Relaxed structures: HfTiCu

In HfTiCu, every Ti atom was replaced by Sc, Zr or Ta. Each began in the structure of HfTiCu, and the atoms and the lattice relaxed within its symmetry.

HfTiCu (P4/nmm), relaxed in vdW-DF2 (VASP):
{"group": "P4/nmm", "origin": 2, "cell": {"a": 3.145, "c": 10.947}, "sites": [["Cu", "2c", 0.25, 0.25, 0.2751], ["Hf", "2c", 0.25, 0.25, 0.9008], ["Ti", "2c", 0.25, 0.25, 0.5805]]}

HfScCu (P4/nmm), relaxed in vdW-DF2 (VASP):
{"group": "P4/nmm", "origin": 2, "cell": {"a": 3.231, "c": 11.631}, "sites": [["Cu", "2c", 0.25, 0.25, 0.2456], ["Hf", "2c", 0.25, 0.25, 0.9095], ["Sc", "2c", 0.25, 0.25, 0.6037]]}

HfZrCu (P4/nmm), relaxed in vdW-DF2 (VASP):
{"group": "P4/nmm", "origin": 2, "cell": {"a": 3.265, "c": 11.406}, "sites": [["Cu", "2c", 0.25, 0.25, 0.2435], ["Hf", "2c", 0.25, 0.25, 0.9082], ["Zr", "2c", 0.25, 0.25, 0.5959]]}

HfTaCu (P4/nmm), relaxed in PBEsol (our DFT code):
{"group": "P4/nmm", "origin": 2, "cell": {"a": 3.219, "c": 9.851}, "sites": [["Cu", "2c", 0.25, 0.25, 0.2735], ["Hf", "2c", 0.25, 0.25, 0.8978], ["Ta", "2c", 0.25, 0.25, 0.5821]]}

HfTaCu (P4/nmm), relaxed in vdW-DF2 (VASP):
{"group": "P4/nmm", "origin": 2, "cell": {"a": 3.322, "c": 10.184}, "sites": [["Cu", "2c", 0.25, 0.25, 0.2698], ["Hf", "2c", 0.25, 0.25, 0.9], ["Ta", "2c", 0.25, 0.25, 0.5796]]}

HfScCu (P4/nmm), held on the lattice of HfTiCu, spin-polarized, relaxed in r2SCAN (our DFT code):
{"group": "P4/nmm", "origin": 2, "cell": {"a": 3.068, "c": 10.724}, "sites": [["Cu", "2c", 0.25, 0.25, 0.2534], ["Hf", "2c", 0.25, 0.25, 0.9046], ["Sc", "2c", 0.25, 0.25, 0.5996]]}

HfScCu (P4/nmm), held on the lattice of HfTiCu, spin-polarized, relaxed in PBEsol (our DFT code):
{"group": "P4/nmm", "origin": 2, "cell": {"a": 3.049, "c": 10.599}, "sites": [["Cu", "2c", 0.25, 0.25, 0.2516], ["Hf", "2c", 0.25, 0.25, 0.905], ["Sc", "2c", 0.25, 0.25, 0.6002]]}

HfScCu (P4/nmm), held on the lattice of HfTiCu, spin-polarized, relaxed in vdW-DF2 (VASP):
{"group": "P4/nmm", "origin": 2, "cell": {"a": 3.145, "c": 10.948}, "sites": [["Cu", "2c", 0.25, 0.25, 0.2534], ["Hf", "2c", 0.25, 0.25, 0.9059], ["Sc", "2c", 0.25, 0.25, 0.5987]]}
